Relaxed structures: Rh5PtAl6

In Rh5PtAl6, every Pt atom was replaced by Co, Ni, Cu or Ru. Each began in the structure of Rh5PtAl6, and the atoms and the lattice relaxed within its symmetry.

Rh5PtAl6 (Cmmm), relaxed in MS0 (VASP):
{"group": "Cmmm", "cell": {"a": 4.117, "b": 12.351, "c": 6.291}, "sites": [["Al", "4l", 0, 0.5, 0.2442], ["Al", "8n", 0, 0.1679, 0.2471], ["Pt", "2d", 0, 0, 0.5], ["Rh", "2a", 0, 0, 0], ["Rh", "4i", 0, 0.3338, 0], ["Rh", "4j", 0, 0.3342, 0.5]]}

Rh5PtAl6 (Cmmm), relaxed in r2SCAN+rVV10 (our DFT code):
{"group": "Cmmm", "cell": {"a": 4.128, "b": 12.391, "c": 6.254}, "sites": [["Al", "4l", 0, 0.5, 0.2433], ["Al", "8n", 0, 0.1683, 0.2467], ["Pt", "2d", 0, 0, 0.5], ["Rh", "2a", 0, 0, 0], ["Rh", "4i", 0, 0.3339, 0], ["Rh", "4j", 0, 0.3341, 0.5]]}

Rh5PtAl6 (Cmmm), relaxed in HSE06 (our DFT code):
{"group": "Cmmm", "cell": {"a": 4.114, "b": 12.352, "c": 6.292}, "sites": [["Al", "4l", 0, 0.5, 0.2426], ["Al", "8n", 0, 0.1682, 0.2465], ["Pt", "2d", 0, 0, 0.5], ["Rh", "2a", 0, 0, 0], ["Rh", "4i", 0, 0.3337, 0], ["Rh", "4j", 0, 0.3341, 0.5]]}

Rh5PtAl6 (Cmmm), relaxed in HSE12 (our DFT code):
{"group": "Cmmm", "cell": {"a": 4.108, "b": 12.331, "c": 6.279}, "sites": [["Al", "4l", 0, 0.5, 0.2424], ["Al", "8n", 0, 0.1682, 0.2465], ["Pt", "2d", 0, 0, 0.5], ["Rh", "2a", 0, 0, 0], ["Rh", "4i", 0, 0.3337, 0], ["Rh", "4j", 0, 0.3341, 0.5]]}

Rh5PtAl6 (Cmmm), relaxed in vdW-DF-C09 (SIESTA):
{"group": "Cmmm", "cell": {"a": 4.14, "b": 12.429, "c": 6.321}, "sites": [["Al", "4l", 0, 0.5, 0.2437], ["Al", "8n", 0, 0.1683, 0.2467], ["Pt", "2d", 0, 0, 0.5], ["Rh", "2a", 0, 0, 0], ["Rh", "4i", 0, 0.334, 0], ["Rh", "4j", 0, 0.3342, 0.5]]}

Rh5CoAl6 (Cmmm), relaxed in r2SCAN (our DFT code):
{"group": "Cmmm", "cell": {"a": 4.179, "b": 12.545, "c": 5.912}, "sites": [["Al", "4l", 0, 0.5, 0.256], ["Al", "8n", 0, 0.1639, 0.2529], ["Co", "2d", 0, 0, 0.5], ["Rh", "2a", 0, 0, 0], ["Rh", "4i", 0, 0.3331, 0], ["Rh", "4j", 0, 0.3341, 0.5]]}

Rh5CoAl6 (Cmmm), relaxed in PBEsol (our DFT code):
{"group": "Cmmm", "cell": {"a": 4.172, "b": 12.526, "c": 5.9}, "sites": [["Al", "4l", 0, 0.5, 0.2564], ["Al", "8n", 0, 0.1638, 0.253], ["Co", "2d", 0, 0, 0.5], ["Rh", "2a", 0, 0, 0], ["Rh", "4i", 0, 0.3331, 0], ["Rh", "4j", 0, 0.3337, 0.5]]}

Rh5CoAl6 (Cmmm), relaxed in r2SCAN+rVV10 (our DFT code):
{"group": "Cmmm", "cell": {"a": 4.171, "b": 12.518, "c": 5.898}, "sites": [["Al", "4l", 0, 0.5, 0.2561], ["Al", "8n", 0, 0.1639, 0.2529], ["Co", "2d", 0, 0, 0.5], ["Rh", "2a", 0, 0, 0], ["Rh", "4i", 0, 0.3331, 0], ["Rh", "4j", 0, 0.334, 0.5]]}

Rh5CoAl6 (Cmmm), relaxed in HSE06 (our DFT code):
{"group": "Cmmm", "cell": {"a": 4.169, "b": 12.501, "c": 5.891}, "sites": [["Al", "4l", 0, 0.5, 0.2553], ["Al", "8n", 0, 0.1643, 0.2525], ["Co", "2d", 0, 0, 0.5], ["Rh", "2a", 0, 0, 0], ["Rh", "4i", 0, 0.3332, 0], ["Rh", "4j", 0, 0.3346, 0.5]]}

Rh5CoAl6 (Cmmm), relaxed in HSE12 (our DFT code):
{"group": "Cmmm", "cell": {"a": 4.163, "b": 12.472, "c": 5.879}, "sites": [["Al", "4l", 0, 0.5, 0.2551], ["Al", "8n", 0, 0.1644, 0.2524], ["Co", "2d", 0, 0, 0.5], ["Rh", "2a", 0, 0, 0], ["Rh", "4i", 0, 0.3332, 0], ["Rh", "4j", 0, 0.3347, 0.5]]}

Rh5NiAl6 (Cmmm), relaxed in PBEsol (our DFT code):
{"group": "Cmmm", "cell": {"a": 4.192, "b": 12.576, "c": 5.895}, "sites": [["Al", "4l", 0, 0.5, 0.2554], ["Al", "8n", 0, 0.1649, 0.2528], ["Ni", "2d", 0, 0, 0.5], ["Rh", "2a", 0, 0, 0], ["Rh", "4i", 0, 0.3338, 0], ["Rh", "4j", 0, 0.3341, 0.5]]}

Rh5NiAl6 (Cmmm), relaxed in r2SCAN+rVV10 (our DFT code):
{"group": "Cmmm", "cell": {"a": 4.19, "b": 12.568, "c": 5.892}, "sites": [["Al", "4l", 0, 0.5, 0.2553], ["Al", "8n", 0, 0.1649, 0.2528], ["Ni", "2d", 0, 0, 0.5], ["Rh", "2a", 0, 0, 0], ["Rh", "4i", 0, 0.3338, 0], ["Rh", "4j", 0, 0.3342, 0.5]]}

Rh5NiAl6 (Cmmm), relaxed in HSE06 (our DFT code):
{"group": "Cmmm", "cell": {"a": 4.197, "b": 12.57, "c": 5.874}, "sites": [["Al", "4l", 0, 0.5, 0.2554], ["Al", "8n", 0, 0.1652, 0.2532], ["Ni", "2d", 0, 0, 0.5], ["Rh", "2a", 0, 0, 0], ["Rh", "4i", 0, 0.3341, 0], ["Rh", "4j", 0, 0.3343, 0.5]]}

Rh5NiAl6 (Cmmm), relaxed in HSE12 (our DFT code):
{"group": "Cmmm", "cell": {"a": 4.193, "b": 12.549, "c": 5.858}, "sites": [["Al", "4l", 0, 0.5, 0.2555], ["Al", "8n", 0, 0.1653, 0.2533], ["Ni", "2d", 0, 0, 0.5], ["Rh", "2a", 0, 0, 0], ["Rh", "4i", 0, 0.3341, 0], ["Rh", "4j", 0, 0.3343, 0.5]]}

Rh5CuAl6 (Cmmm), relaxed in PBEsol (our DFT code):
{"group": "Cmmm", "cell": {"a": 4.224, "b": 12.681, "c": 5.881}, "sites": [["Al", "4l", 0, 0.5, 0.2523], ["Al", "8n", 0, 0.167, 0.2513], ["Cu", "2d", 0, 0, 0.5], ["Rh", "2a", 0, 0, 0], ["Rh", "4i", 0, 0.3344, 0], ["Rh", "4j", 0, 0.3344, 0.5]]}

Rh5CuAl6 (Cmmm), relaxed in r2SCAN+rVV10 (our DFT code):
{"group": "Cmmm", "cell": {"a": 4.221, "b": 12.673, "c": 5.881}, "sites": [["Al", "4l", 0, 0.5, 0.2524], ["Al", "8n", 0, 0.1669, 0.2514], ["Cu", "2d", 0, 0, 0.5], ["Rh", "2a", 0, 0, 0], ["Rh", "4i", 0, 0.3343, 0], ["Rh", "4j", 0, 0.3344, 0.5]]}

Rh5CuAl6 (Cmmm), relaxed in HSE06 (our DFT code):
{"group": "Cmmm", "cell": {"a": 4.227, "b": 12.7, "c": 5.868}, "sites": [["Al", "4l", 0, 0.5, 0.2523], ["Al", "8n", 0, 0.1675, 0.2518], ["Cu", "2d", 0, 0, 0.5], ["Rh", "2a", 0, 0, 0], ["Rh", "4i", 0, 0.3344, 0], ["Rh", "4j", 0, 0.3342, 0.5]]}

Rh5CuAl6 (Cmmm), relaxed in HSE12 (our DFT code):
{"group": "Cmmm", "cell": {"a": 4.22, "b": 12.685, "c": 5.853}, "sites": [["Al", "4l", 0, 0.5, 0.2526], ["Al", "8n", 0, 0.1675, 0.2521], ["Cu", "2d", 0, 0, 0.5], ["Rh", "2a", 0, 0, 0], ["Rh", "4i", 0, 0.3344, 0], ["Rh", "4j", 0, 0.334, 0.5]]}

Rh5RuAl6 (Cmmm), relaxed in PBEsol (our DFT code):
{"group": "Cmmm", "cell": {"a": 4.199, "b": 12.597, "c": 5.943}, "sites": [["Al", "4l", 0, 0.5, 0.2531], ["Al", "8n", 0, 0.1653, 0.2519], ["Rh", "2a", 0, 0, 0], ["Rh", "4i", 0, 0.3323, 0], ["Rh", "4j", 0, 0.3319, 0.5], ["Ru", "2d", 0, 0, 0.5]]}

Rh5RuAl6 (Cmmm), relaxed in MS0 (VASP):
{"group": "Cmmm", "cell": {"a": 4.2, "b": 12.61, "c": 5.941}, "sites": [["Al", "4l", 0, 0.5, 0.2531], ["Al", "8n", 0, 0.1652, 0.252], ["Rh", "2a", 0, 0, 0], ["Rh", "4i", 0, 0.3324, 0], ["Rh", "4j", 0, 0.3319, 0.5], ["Ru", "2d", 0, 0, 0.5]]}

Rh5RuAl6 (Cmmm), relaxed in r2SCAN+rVV10 (our DFT code):
{"group": "Cmmm", "cell": {"a": 4.198, "b": 12.595, "c": 5.94}, "sites": [["Al", "4l", 0, 0.5, 0.2532], ["Al", "8n", 0, 0.1652, 0.252], ["Rh", "2a", 0, 0, 0], ["Rh", "4i", 0, 0.3323, 0], ["Rh", "4j", 0, 0.3318, 0.5], ["Ru", "2d", 0, 0, 0.5]]}

Rh5RuAl6 (Cmmm), relaxed in HSE06 (our DFT code):
{"group": "Cmmm", "cell": {"a": 4.194, "b": 12.585, "c": 5.932}, "sites": [["Al", "4l", 0, 0.5, 0.2539], ["Al", "8n", 0, 0.165, 0.2524], ["Rh", "2a", 0, 0, 0], ["Rh", "4i", 0, 0.3322, 0], ["Rh", "4j", 0, 0.3317, 0.5], ["Ru", "2d", 0, 0, 0.5]]}

Rh5RuAl6 (Cmmm), relaxed in HSE12 (our DFT code):
{"group": "Cmmm", "cell": {"a": 4.186, "b": 12.562, "c": 5.92}, "sites": [["Al", "4l", 0, 0.5, 0.254], ["Al", "8n", 0, 0.1649, 0.2525], ["Rh", "2a", 0, 0, 0], ["Rh", "4i", 0, 0.3322, 0], ["Rh", "4j", 0, 0.3317, 0.5], ["Ru", "2d", 0, 0, 0.5]]}

Rh5RuAl6 (Cmmm), relaxed in vdW-DF-C09 (SIESTA):
{"group": "Cmmm", "cell": {"a": 4.221, "b": 12.66, "c": 5.975}, "sites": [["Al", "4l", 0, 0.5, 0.2529], ["Al", "8n", 0, 0.1653, 0.2519], ["Rh", "2a", 0, 0, 0], ["Rh", "4i", 0, 0.3324, 0], ["Rh", "4j", 0, 0.3319, 0.5], ["Ru", "2d", 0, 0, 0.5]]}
